Crystal record: Au3GaSe4 (I-42m)

This crystal was derived from Ag3GaTe4 (I-42m) by replacing Ag by Au, then replacing Te by Se.

Our DFT code relaxed the cell in r2SCAN, with our DFT code's soft PAW datasets, plane waves to 500 eV, Gaussian smearing of 0.1 eV. That geometry also served for the hybrid HSE06 (our DFT code). A copy was also relaxed with PBEsol (our DFT code) and the machine-learned potential PET-OMat-S.

Computing times, on virtual CPUs of a shared AMD EPYC server
Method | k-points | One run
r2SCAN (our DFT code) | 9×9×9 | 3.1 min on 1 CPU
r2SCAN (GPAW) | 9×9×9 | not given
PBEsol (our DFT code) | 9×9×9 | 1.7 min on 1 CPU
r2SCAN+D4 (our DFT code) | 9×9×9 | 96 s on 1 CPU
HSE06 (our DFT code) | 9×9×9 | 97 s on 16 CPUs
PET-OMat-S | n/a | under 1 s on 1 CPU
One run is the wall time to compute the 8-atom cell from scratch, at fixed geometry with those k-points, plus any analysis of its bands, orbitals and charges, which differs between methods.

HSE06 tends to make a metal's bands too wide and its moments too large, so a GGA is often nearer to measurement. The density of states is a broadened average over interpolated bands, and can be 20% or more from the value at the Fermi level itself.

The crystal is tetragonal (I-42m). Its primitive cell in extended XYZ format, in Å:
8
Lattice="-2.916 2.916 5.8625 2.916 -2.916 5.8625 2.916 2.916 -5.8625" pbc="T T T"
Ga 0 0 5.863
Au 0 0 0
Au 2.916 0 2.931
Au 0 2.916 2.931
Se 1.404 -1.404 4.451
Se 1.512 1.512 1.411
Se -1.404 1.404 4.451
Se 1.404 1.404 7.274

At 0 K, PET-OMat-S finds no imaginary vibration in a supercell of 64 atoms.

Property | Method and value
Formation energy (eV/atom) | r2SCAN gives −0.131, PBEsol gives −0.081, PET-OMat-S gives −0.140
Volume per atom (Å³) | r2SCAN gives 24.93, PBEsol gives 24.44, PET-OMat-S gives 25.77
Bulk modulus (GPa) | PET-OMat-S gives 65
Density of states within 0.4 eV of E_F (states/eV per atom) | r2SCAN gives 0.50, HSE06 gives 0.45, PBEsol gives 0.49

It has no band gap in r2SCAN, and the states at the Fermi level are mainly Se p and Au d. It has none in HSE06 either.